Orthorhombic BaAg2SnSe2Te2 from first principles

BaAg2SnSe2Te2 was derived from BaAg2SiSe2Te2 (Fmm2) by replacing Si by Sn.

How was it computed?
VASP relaxed the cell in HSE06, with PBE PAW potentials (Se, Ag, Sn_d, Te_GW, Ba_sv_GW), a 520 eV cutoff, Gaussian smearing of 0.1 eV, 25% exact exchange screened at 0.2 1/Å, and energies, forces and stresses corrected to twice the k-points along each axis by r2SCAN's change. A copy was also relaxed with r2SCAN (VASP) and the machine-learned potential PET-OMAD-S.

Computing times, on virtual CPUs of a shared Intel Xeon server
Method | k-points | One run
HSE06 (VASP) | 3×3×3 | not given
r2SCAN (VASP) | 6×6×6 | not given
r2SCAN+D3(BJ) (GPAW) | 6×6×6 | 4.6 min on 8 CPUs
mTASK (VASP) | 6×6×6 | not given
HSE12s (VASP) | 4×4×4 | not given
PET-OMAD-S | n/a | under 1 s on 1 CPU
One run is the wall time to compute the 8-atom cell from scratch, at fixed geometry with those k-points, plus any analysis of its bands, orbitals and charges, which differs between methods. Semilocal runs correct the energies, forces and stresses of HSE06 (VASP) for a coarse k-mesh, and a single run's time leaves them out.

A machine-learned potential finds that this structure, once disturbed, distorts and gains at least 12 meV per atom. Spin-orbit coupling is left out of the properties listed below, though the crystal holds Te. The HSE06 k-mesh is coarse, which can put its gap about 0.05 eV off.

What does the calculation predict?
Band gap (eV): HSE06 gives 0.78, r2SCAN gives 0.28
Formation energy (eV/atom): HSE06 gives −0.761, r2SCAN gives −0.743, PET-OMAD-S gives −0.570
Volume per atom (Å³): HSE06 gives 31.51, r2SCAN gives 31.35, PET-OMAD-S gives 29.86

Local-orbital WC in the program PySCF disagrees on the band gap, giving 0.00 eV. LDA in the program GPAW disagrees on the band gap, giving 0.00 eV.

What is known of its stability?
At 0 K, PET-OMAD-S finds it unstable, with imaginary vibration at the zone centre (down to 44i cm⁻¹).

Where are the atoms?
data_BaAg2SnSe2Te2
_symmetry_space_group_name_H-M 'Fmm2'
_symmetry_Int_Tables_number 42
_cell_length_a 10.415
_cell_length_b 10.965
_cell_length_c 8.831
_cell_angle_alpha 90
_cell_angle_beta 90
_cell_angle_gamma 90
loop_
_atom_site_label
_atom_site_fract_x
_atom_site_fract_y
_atom_site_fract_z
Sn1 0 0 0.7185
Se1 0.3005 0 0.0561
Ag1 0.25 0.25 0.4952
Te1 0 0.2959 0.398
Ba1 0 0 0.2312